Relaxed structures: Gd2O3

Films of Gd2O3 with (11-20) faces were cut to different thicknesses. Each has the bulk's composition, and bare surfaces. The in-plane lattice was held at the bulk's, and all atoms relaxed.

The (11-20) surface of Gd2O3 (P-3m1), 3.7 Å film, spin-polarized, relaxed in PBEsol:
10
Lattice="5.8346 0 0 0 6.4125 0 0 0 14.851" pbc="T T F"
O 2.138 1.08 6.415
O 3.697 5.333 6.415
Gd 4.356 1.13 6.7
Gd 1.478 5.282 6.7
O 0 3.206 6.916
O 0 0 7.935
Gd 1.478 2.076 8.151
Gd 4.356 4.337 8.151
O 3.697 2.127 8.436
O 2.138 4.286 8.436

The (11-20) surface of Gd2O3 (P-3m1), 5.6 Å film, spin-polarized, relaxed in PBEsol:
15
Lattice="5.8346 0 0 0 6.4125 0 0 0 16.702" pbc="T T F"
O 2.048 1 6.387
O 3.786 5.412 6.387
Gd 4.248 1.113 6.557
Gd 1.586 5.299 6.557
O 0 3.206 6.847
O 0 0 8.351
Gd 1.329 2.117 8.351
O 3.646 2.06 8.351
Gd 4.506 4.296 8.351
O 2.189 4.352 8.351
O 0 3.206 9.855
Gd 4.248 1.113 10.145
Gd 1.586 5.299 10.145
O 2.048 1 10.315
O 3.786 5.412 10.315

The (11-20) surface of Gd2O3 (P-3m1), 7.4 Å film, spin-polarized, relaxed in PBEsol:
20
Lattice="5.8346 0 0 0 6.4125 0 0 0 18.553" pbc="T T F"
O 2.129 1.051 6.403
O 3.705 5.362 6.403
Gd 4.34 1.102 6.614
Gd 1.495 5.31 6.614
O 0 3.206 6.834
O 0 0 8.081
Gd 1.446 2.101 8.203
Gd 4.389 4.311 8.203
O 3.766 2.12 8.374
O 2.069 4.293 8.374
O 2.069 1.087 10.179
O 3.766 5.326 10.179
Gd 4.389 1.105 10.35
Gd 1.446 5.307 10.35
O 0 3.206 10.472
O 0 0 11.719
Gd 1.495 2.104 11.939
Gd 4.34 4.308 11.939
O 3.705 2.155 12.15
O 2.129 4.257 12.15
